Relaxed structures: Hf3TaSe7Te

A uniaxial stress strained Hf3TaSe7Te along [0001]. Positive strain is tensile. Indices refer to the conventional cell of the ordered crystal (P3m1). The atoms and the rest of the lattice relaxed, so that the only stress is the imposed one.

Hf3TaSe7Te (P3m1), -3% uniaxial strain along [0001], relaxed in rVV10:
{"group": "P3m1", "cell": {"a": 3.768, "c": 24.465}, "sites": [["Hf", "1a", 0, 0, 0.2427], ["Hf", "1a", 0, 0, 0.5091], ["Hf", "1a", 0, 0, 0.7546], ["Se", "1b", "1/3", "2/3", 0.1776], ["Se", "1b", "1/3", "2/3", 0.6895], ["Se", "1b", "1/3", "2/3", 0.9352], ["Se", "1c", "2/3", "1/3", 0.0621], ["Se", "1c", "2/3", "1/3", 0.3078], ["Se", "1c", "2/3", "1/3", 0.5723], ["Se", "1c", "2/3", "1/3", 0.8196], ["Ta", "1a", 0, 0, 0.9986], ["Te", "1b", "1/3", "2/3", 0.4309]]}

Hf3TaSe7Te (P3m1), -1.5% uniaxial strain along [0001], relaxed in rVV10:
{"group": "P3m1", "cell": {"a": 3.759, "c": 24.843}, "sites": [["Hf", "1a", 0, 0, 0.2427], ["Hf", "1a", 0, 0, 0.5092], ["Hf", "1a", 0, 0, 0.7545], ["Se", "1b", "1/3", "2/3", 0.1783], ["Se", "1b", "1/3", "2/3", 0.6901], ["Se", "1b", "1/3", "2/3", 0.9358], ["Se", "1c", "2/3", "1/3", 0.0614], ["Se", "1c", "2/3", "1/3", 0.3072], ["Se", "1c", "2/3", "1/3", 0.5718], ["Se", "1c", "2/3", "1/3", 0.8189], ["Ta", "1a", 0, 0, 0.9986], ["Te", "1b", "1/3", "2/3", 0.4316]]}

Hf3TaSe7Te (P3m1), +1.5% uniaxial strain along [0001], relaxed in rVV10:
{"group": "P3m1", "cell": {"a": 3.746, "c": 25.6}, "sites": [["Hf", "1a", 0, 0, 0.2426], ["Hf", "1a", 0, 0, 0.5095], ["Hf", "1a", 0, 0, 0.7544], ["Se", "1b", "1/3", "2/3", 0.1796], ["Se", "1b", "1/3", "2/3", 0.6914], ["Se", "1b", "1/3", "2/3", 0.937], ["Se", "1c", "2/3", "1/3", 0.06], ["Se", "1c", "2/3", "1/3", 0.3057], ["Se", "1c", "2/3", "1/3", 0.5707], ["Se", "1c", "2/3", "1/3", 0.8174], ["Ta", "1a", 0, 0, 0.9985], ["Te", "1b", "1/3", "2/3", 0.4334]]}

Hf3TaSe7Te (P3m1), +3% uniaxial strain along [0001], relaxed in rVV10:
{"group": "P3m1", "cell": {"a": 3.742, "c": 25.978}, "sites": [["Hf", "1a", 0, 0, 0.2426], ["Hf", "1a", 0, 0, 0.5095], ["Hf", "1a", 0, 0, 0.7543], ["Se", "1b", "1/3", "2/3", 0.1804], ["Se", "1b", "1/3", "2/3", 0.6921], ["Se", "1b", "1/3", "2/3", 0.9377], ["Se", "1c", "2/3", "1/3", 0.0592], ["Se", "1c", "2/3", "1/3", 0.3049], ["Se", "1c", "2/3", "1/3", 0.57], ["Se", "1c", "2/3", "1/3", 0.8166], ["Ta", "1a", 0, 0, 0.9984], ["Te", "1b", "1/3", "2/3", 0.4342]]}

Hf3TaSe7Te (P3m1), +3% uniaxial strain along [0001], other dimensions held, relaxed in rVV10:
{"group": "P3m1", "cell": {"a": 3.753, "c": 25.978}, "sites": [["Hf", "1a", 0, 0, 0.2426], ["Hf", "1a", 0, 0, 0.5095], ["Hf", "1a", 0, 0, 0.7543], ["Se", "1b", "1/3", "2/3", 0.1806], ["Se", "1b", "1/3", "2/3", 0.6923], ["Se", "1b", "1/3", "2/3", 0.9379], ["Se", "1c", "2/3", "1/3", 0.059], ["Se", "1c", "2/3", "1/3", 0.3048], ["Se", "1c", "2/3", "1/3", 0.5697], ["Se", "1c", "2/3", "1/3", 0.8164], ["Ta", "1a", 0, 0, 0.9984], ["Te", "1b", "1/3", "2/3", 0.4345]]}
